Relaxed structures: Gd2O3

In Gd2O3, every Gd atom was replaced by Ga or In. Each began in the structure of Gd2O3, and the atoms and the lattice relaxed within its symmetry.

Gd2O3 (C2/m), spin-polarized, relaxed in PBEsol (VASP):
{"group": "C2/m", "cell": {"a": 14.001, "b": 3.543, "c": 8.694, "beta": 100.05}, "sites": [["Gd", "4i", 0.033, 0.5, 0.8129], ["Gd", "4i", 0.135, 0, 0.488], ["Gd", "4i", 0.1902, 0, 0.1377], ["O", "2a", 0, 0, 0], ["O", "4i", 0.0276, 0, 0.6562], ["O", "4i", 0.1285, 0.5, 0.284], ["O", "4i", 0.1752, 0.5, 0.9715], ["O", "4i", 0.2048, 0.5, 0.6247]]}

Ga2O3 (C2/m), relaxed in PBEsol (VASP):
{"group": "C2/m", "cell": {"a": 15.427, "b": 3.024, "c": 8.437, "beta": 122.67}, "sites": [["Ga", "4i", 0.0014, 0.5, 0.8205], ["Ga", "4i", 0.1118, 0, 0.6072], ["Ga", "4i", 0.162, 0, 0.1623], ["O", "2a", 0, 0, 0], ["O", "4i", 0.0013, 0, 0.6531], ["O", "4i", 0.1416, 0.5, 0.2955], ["O", "4i", 0.1437, 0.5, 0.9915], ["O", "4i", 0.1866, 0.5, 0.6847]]}

In2O3 (C2/m), relaxed in PBEsol (VASP):
{"group": "C2/m", "cell": {"a": 13.623, "b": 3.316, "c": 8.328, "beta": 101.57}, "sites": [["In", "4i", 0.0295, 0.5, 0.8197], ["In", "4i", 0.1347, 0, 0.4885], ["In", "4i", 0.1914, 0, 0.1392], ["O", "2a", 0, 0, 0], ["O", "4i", 0.0283, 0, 0.6574], ["O", "4i", 0.1278, 0.5, 0.2767], ["O", "4i", 0.1727, 0.5, 0.9656], ["O", "4i", 0.2101, 0.5, 0.6193]]}

In2O3 (C2/m), held on the lattice of Gd2O3, relaxed in PBEsol (VASP):
{"group": "C2/m", "cell": {"a": 14.001, "b": 3.543, "c": 8.694, "beta": 100.05}, "sites": [["In", "4i", 0.024, 0.5, 0.8136], ["In", "4i", 0.1365, 0, 0.4938], ["In", "4i", 0.1802, 0, 0.1139], ["O", "2a", 0, 0, 0], ["O", "4i", 0.0136, 0, 0.6585], ["O", "4i", 0.1334, 0.5, 0.2385], ["O", "4i", 0.1716, 0.5, 0.9396], ["O", "4i", 0.1997, 0.5, 0.5945]]}
